Relaxed structures: CsSrCaO6I

In CsSrCaO6I, every I atom was replaced by Cl or Br. Each began in the structure of CsSrCaO6I, and the atoms and the lattice relaxed within its symmetry.

CsSrCaO6I (R3), relaxed in HSE06 (VASP):
{"group": "R3", "cell": {"a": 5.935, "c": 16.819}, "sites": [["Ca", "3a", 0, 0, 0.7797], ["Cs", "3a", 0, 0, 0.992], ["I", "3a", 0, 0, 0.4548], ["O", "9b", 0.0565, 0.6001, 0.0529], ["O", "9b", 0.0776, 0.3942, 0.1827], ["Sr", "3a", 0, 0, 0.2553]]}

CsSrCaO6I (R3), relaxed in PBEsol (VASP):
{"group": "R3", "cell": {"a": 5.915, "c": 16.746}, "sites": [["Ca", "3a", 0, 0, 0.2195], ["Cs", "3a", 0, 0, 0.0079], ["I", "3a", 0, 0, 0.5452], ["O", "9b", 0.0127, 0.2754, 0.4827], ["O", "9b", 0.1221, 0.737, 0.2821], ["Sr", "3a", 0, 0, 0.7444]]}

CsSrCaO6Cl (R3), relaxed in PBEsol (VASP):
{"group": "R3", "cell": {"a": 5.677, "c": 16.326}, "sites": [["Ca", "3a", 0, 0, 0.79], ["Cl", "3a", 0, 0, 0.4506], ["Cs", "3a", 0, 0, 0.0046], ["O", "9b", 0.0613, 0.5796, 0.0543], ["O", "9b", 0.1223, 0.3961, 0.1749], ["Sr", "3a", 0, 0, 0.2559]]}

CsSrCaO6Cl (R3), relaxed in r2SCAN (VASP):
{"group": "R3", "cell": {"a": 5.704, "c": 16.442}, "sites": [["Ca", "3a", 0, 0, 0.7907], ["Cl", "3a", 0, 0, 0.4505], ["Cs", "3a", 0, 0, 0.0034], ["O", "9b", 0.0619, 0.578, 0.0548], ["O", "9b", 0.1263, 0.3962, 0.1745], ["Sr", "3a", 0, 0, 0.2562]]}

CsSrCaO6Br (R3), relaxed in PBEsol (VASP):
{"group": "R3", "cell": {"a": 5.818, "c": 16.493}, "sites": [["Br", "3a", 0, 0, 0.4531], ["Ca", "3a", 0, 0, 0.7841], ["Cs", "3a", 0, 0, 0.996], ["O", "9b", 0.0572, 0.5945, 0.0525], ["O", "9b", 0.0879, 0.3955, 0.1808], ["Sr", "3a", 0, 0, 0.2555]]}

CsSrCaO6Br (R3), relaxed in r2SCAN (VASP):
{"group": "R3", "cell": {"a": 5.842, "c": 16.614}, "sites": [["Br", "3a", 0, 0, 0.5472], ["Ca", "3a", 0, 0, 0.215], ["Cs", "3a", 0, 0, 0.0041], ["O", "9b", 0.0309, 0.2713, 0.4867], ["O", "9b", 0.1321, 0.7407, 0.2803], ["Sr", "3a", 0, 0, 0.7441]]}

CsSrCaO6Br (R3), held on the lattice of CsSrCaO6I, relaxed in HSE06 (VASP):
{"group": "R3", "cell": {"a": 5.935, "c": 16.822}, "sites": [["Br", "3a", 0, 0, 0.5472], ["Ca", "3a", 0, 0, 0.2187], ["Cs", "3a", 0, 0, 0.9986], ["O", "9b", 0.0347, 0.2679, 0.4885], ["O", "9b", 0.1355, 0.7381, 0.279], ["Sr", "3a", 0, 0, 0.7445]]}

CsSrCaO6Br (R3), held on the lattice of CsSrCaO6I, relaxed in PBEsol (VASP):
{"group": "R3", "cell": {"a": 5.915, "c": 16.743}, "sites": [["Br", "3a", 0, 0, 0.5472], ["Ca", "3a", 0, 0, 0.2176], ["Cs", "3a", 0, 0, 0.9981], ["O", "9b", 0.0323, 0.272, 0.4874], ["O", "9b", 0.1342, 0.742, 0.2807], ["Sr", "3a", 0, 0, 0.7443]]}

CsSrCaO6Br (R3), held on the lattice of CsSrCaO6I, relaxed in r2SCAN (VASP):
{"group": "R3", "cell": {"a": 5.936, "c": 16.841}, "sites": [["Br", "3a", 0, 0, 0.4527], ["Ca", "3a", 0, 0, 0.783], ["Cs", "3a", 0, 0, 0], ["O", "9b", 0.0603, 0.5915, 0.0534], ["O", "9b", 0.097, 0.3956, 0.1789], ["Sr", "3a", 0, 0, 0.2559]]}
